Crystal record: TiNbMoP3 (R3)

TiNbMoP3 was derived from TaNbMoP3 (R3; itself made from MoP by substitution) by replacing Ta by Ti.

Method
We optimised the atoms and lattice with plane-wave r2SCAN in our DFT code, keeping the symmetry. For comparison we relaxed it with the hybrid HSE06 (our DFT code) and PBEsol (our DFT code).

Computing times, on virtual CPUs of a shared AMD EPYC server
Method | k-points | One run
r2SCAN (our DFT code) | 9×9×9 | 96 s on 1 CPU
PBEsol (our DFT code) | 9×9×9 | 50 s on 1 CPU
TM (VASP) | 9×9×9 | not given
r2SCAN+SOC (our DFT code) | 9×9×9 | 99 s on 2 CPUs
HSE06 (our DFT code) | 9×9×9 | 51 s on 6 CPUs
RPA@r2SCAN (VASP) | n/a | not given
One run is the wall time to compute the 6-atom cell from scratch, at fixed geometry with those k-points, plus any analysis of its bands, orbitals and charges, which differs between methods. The RPA's time for a cell covers about twenty starts of its program, on the primitive cell and several k-meshes, which count as one run.

The formation energy's elemental references include orthorhombic P. HSE06 tends to make a metal's bands too wide and its moments too large, so a GGA is often nearer to measurement. The density of states is a broadened average over interpolated bands, and can be 20% or more from the value at the Fermi level itself.

Structure
The crystal is trigonal (R3). Its primitive cell in JSON:
{"lattice_angstrom": [[2.8429, 1.6414, 3.2614], [-2.8429, 1.6414, 3.2614], [0.0, -3.2827, 3.2614]], "species": ["P", "P", "P", "Nb", "Mo", "Ti"], "fractional": [[0.1708, 0.5013, 0.8281], [0.8281, 0.1708, 0.5013], [0.5013, 0.8281, 0.1708], [0.0008, 0.0008, 0.0008], [0.667, 0.667, 0.667], [0.332, 0.332, 0.332]]}

Properties
Formation energy (eV/atom): r2SCAN gives −1.012, HSE06 gives −1.063, PBEsol gives −1.035
Volume per atom (Å³): r2SCAN gives 15.22, HSE06 gives 14.88, PBEsol gives 14.81
Bulk modulus (GPa): PBEsol gives 194
Density of states at E_F (states/eV per atom): r2SCAN gives 0.17, HSE06 gives 0.12, PBEsol gives 0.20
Shear modulus (GPa): PBEsol gives 126
Debye temperature from elasticity (K): PBEsol gives 607

It has no band gap in r2SCAN, and the states at the Fermi level are mainly Ti d, Nb d and Mo d. It has none in HSE06 either.

Stability
At 0 K, r2SCAN finds no imaginary vibration at the zone centre. The RPA's numerical error is about 5 meV per atom in a crystal with a clear gap and 15 in one without, or at times three times that, so it doesn't resolve smaller differences. In RPA@r2SCAN (VASP), at the r2SCAN geometry, this crystal's formation energy from the elements is −0.969 eV/atom.